Computed properties of V2W5C2N5 (P3m1)

The starting structure is that of WN (P-6m2), with 2/7 of the N replaced by C and 2/7 of the W replaced by V in one ordered arrangement.

Method
r2SCAN: meta-GGA DFT (our DFT code), gave the structure
PBEsol: plane-wave DFT (our DFT code), relaxed for itself
PET-MAD-S 1.6: machine-learned potential, relaxed for itself
HSE06: hybrid DFT (our DFT code), relaxed for itself

Computing times, on virtual CPUs of a shared AMD EPYC server
Method | k-points | One run
r2SCAN (our DFT code) | 13×13×2 | 91 s on 1 CPU
r2SCAN (VASP) | 13×13×2 | not given
PBEsol (our DFT code) | 13×13×2 | 56 s on 1 CPU
MS2 (VASP) | 13×13×2 | not given
HSE06 (our DFT code) | 12×12×2 | 1.7 min on 8 CPUs
HISS (our DFT code) | 12×12×2 | 2.3 min on 6 CPUs
PET-MAD-S 1.6 | n/a | under 1 s on 1 CPU
PBEsol+DMFT (w2dynamics) | 18×18×2 | not given
One run is the wall time to compute the 14-atom cell from scratch, at fixed geometry with those k-points, plus any analysis of its bands, orbitals and charges, which differs between methods. DMFT's k-points and times are for primitive cells, which can have fewer atoms, and one run covers its bands and all the iterations of its loop.

The formation energy's elemental references include diamond-cubic C. HSE06 tends to make a metal's bands too wide and its moments too large, so a GGA is often nearer to measurement. The density of states is a broadened average over interpolated bands, and can be 20% or more from the value at the Fermi level itself.

Structure
The crystal is trigonal (P3m1). Its primitive cell in extended XYZ format, in Å:
14
Lattice="2.8511 0 0 -1.4256 2.4692 0 0 0 19.5293" pbc="T T T"
C 0 0 5.66
C 0 0 11.163
N 0 0 19.42
N 0 0 2.823
N 0 0 8.458
N 0 0 13.968
N 0 0 16.609
V 0 1.646 9.834
V 0 1.646 15.289
W 0 1.646 1.36
W 0 1.646 4.251
W 0 1.646 7.079
W 0 1.646 12.549
W 0 1.646 18.005

Stability
At 0 K, PBEsol finds no imaginary vibration at the zone centre.

Properties
Property | r2SCAN | PBEsol | PET-MAD-S 1.6 | HSE06
Formation energy (eV/atom) | −0.531 | −0.588 | −0.522 | −0.451
Bulk modulus (GPa) | n/a | 387 | 311 | n/a
Density of states within 0.4 eV of E_F (states/eV per atom) | 0.32 | 0.32 | n/a | 0.26
Shear modulus (GPa) | n/a | 245 | 175 | n/a